Relaxed structures: MgCu2

In MgCu2, one Cu atom in 16 was replaced by Ni, Zn or Ag. All runs used one cell of 24 atoms, in which the atoms and the lattice relaxed.

MgCu2 (Fd-3m), relaxed in PBE (VASP):
{"group": "Fd-3m", "origin": 2, "cell": {"a": 7.047}, "sites": [["Cu", "16d", 0, 0, 0.5], ["Mg", "8a", 0.125, 0.125, 0.125]]}

Ni substituting for Cu in MgCu2 (Fd-3m), 1 in 16, relaxed in PBE (VASP):
{"group": "R-3m", "cell": {"a": 9.94, "c": 12.21}, "sites": [["Cu", "9e", 0, 0.5, 0], ["Cu", "18g", 0, 0.2498, 0.5], ["Cu", "18h", 0.0832, 0.1663, 0.1658], ["Mg", "6c", 0, 0, 0.374], ["Mg", "18h", 0.0037, 0.5018, 0.6253], ["Ni", "3a", 0, 0, 0]]}

Zn substituting for Cu in MgCu2 (Fd-3m), 1 in 16, relaxed in PBE (VASP):
{"group": "R-3m", "cell": {"a": 10.007, "c": 12.191}, "sites": [["Cu", "9e", 0, 0.5, 0], ["Cu", "18g", 0, 0.2496, 0.5], ["Cu", "18h", 0.0838, 0.1675, 0.167], ["Mg", "6c", 0, 0, 0.3754], ["Mg", "18h", 0.0042, 0.5021, 0.3752], ["Zn", "3a", 0, 0, 0]]}

Ag substituting for Cu in MgCu2 (Fd-3m), 1 in 16, relaxed in PBE (VASP):
{"group": "R-3m", "cell": {"a": 9.983, "c": 12.436}, "sites": [["Ag", "3a", 0, 0, 0], ["Cu", "9e", 0, 0.5, 0], ["Cu", "18g", 0, 0.25, 0.5], ["Cu", "18h", 0.0838, 0.1676, 0.1738], ["Mg", "6c", 0, 0, 0.3773], ["Mg", "18h", 0.0028, 0.5014, 0.3755]]}
